Crystal record: Pb4Sn2S3Te3 (P3m1)

The starting structure is that of PbTe (Fm-3m), with 1/3 of the Pb replaced by Sn and 1/2 of the Te replaced by S in one ordered arrangement.

VASP relaxed the cell in r2SCAN, with PBE PAW potentials (S, Sn_d, Te, Pb_d), a 500 eV cutoff, Gaussian smearing of 0.1 eV. That geometry also served for G0W0@HSE06 (VASP).

Computing times, on virtual CPUs of a shared Intel Xeon server
Method | k-points | One run
r2SCAN (VASP) | 9×9×2 | not given
r2SCAN (GPAW) | 9×9×2 | 5.3 min on 8 CPUs
r2SCAN+rVV10 (VASP) | 9×9×2 | not given
TASK (VASP) | 9×9×2 | not given
HSE06 (VASP) | 5×5×1 | not given
HSEsol (VASP) | 5×5×1 | not given
G0W0@HSE06 (VASP) | 4×4×1 | not given
evGW@r2SCAN (VASP) | 4×4×1 | not given
One run is the wall time to compute the 12-atom cell from scratch, at fixed geometry with those k-points, plus any analysis of its bands, orbitals and charges, which differs between methods.

The G0W0@HSE06 gap is rough, as its basis and k-mesh aren't fully converged. Spin-orbit coupling is left out of the properties listed below, though the crystal holds Pb and Te. The formation energy's elemental references include the S8 molecule.

The crystal is trigonal, P3m1 (No. 156), with a = 4.386 Å, c = 21.469 Å. Its sites are S 1a (0, 0, 0.9952), 1b (1/3, 2/3, 0.6650), 1a (0, 0, 0.5109); Sn 1b (1/3, 2/3, 0.9202), 1a (0, 0, 0.2495); Te 1c (2/3, 1/3, 0.8349), 1c (2/3, 1/3, 0.3401), 1b (1/3, 2/3, 0.1646); Pb 1a (0, 0, 0.7373), 1c (2/3, 1/3, 0.5839), 1b (1/3, 2/3, 0.4309), 1c (2/3, 1/3, 0.0675).

Property | Method and value
Band gap (eV) | r2SCAN gives 0.39, G0W0@HSE06 gives 0.54
Formation energy (eV/atom) | r2SCAN gives −0.486
Volume per atom (Å³) | r2SCAN gives 29.80
Harmonic-mean electron mass (m_e) | r2SCAN gives 0.152

In r2SCAN the gap is indirect; the conduction edge is mainly Pb p and Sn p. evGW@r2SCAN tends to overestimate gaps. The self-consistent evGW@r2SCAN in the program VASP gives a band gap of 0.46 eV. PBEsol in the program VASP disagrees on the band gap, giving 0.02 eV. TASK in the program VASP disagrees on the band gap, giving 0.88 eV.

At 0 K, the machine-learned potential PET-OMAD-S finds no imaginary vibration in a supercell of 48 atoms.